Relaxed structures: Ga2SbAs

In Ga2SbAs, every Ga atom was replaced by Al or In. Each began in the structure of Ga2SbAs, and the atoms and the lattice relaxed within its symmetry.

Ga2SbAs (P-4m2), relaxed in LDA (SIESTA):
{"group": "P-4m2", "cell": {"a": 4.152, "c": 5.867}, "sites": [["As", "1c", 0.5, 0.5, 0.5], ["Ga", "2g", 0, 0.5, 0.2669], ["Sb", "1a", 0, 0, 0]]}

Al2SbAs (P-4m2), held on the lattice of Ga2SbAs, relaxed in PBEsol (VASP):
{"group": "P-4m2", "cell": {"a": 4.167, "c": 5.889}, "sites": [["Al", "2g", 0, 0.5, 0.2696], ["As", "1c", 0.5, 0.5, 0.5], ["Sb", "1a", 0, 0, 0]]}

Al2SbAs (P-4m2), held on the lattice of Ga2SbAs, relaxed in r2SCAN (VASP):
{"group": "P-4m2", "cell": {"a": 4.179, "c": 5.895}, "sites": [["Al", "2g", 0, 0.5, 0.2696], ["As", "1c", 0.5, 0.5, 0.5], ["Sb", "1a", 0, 0, 0]]}
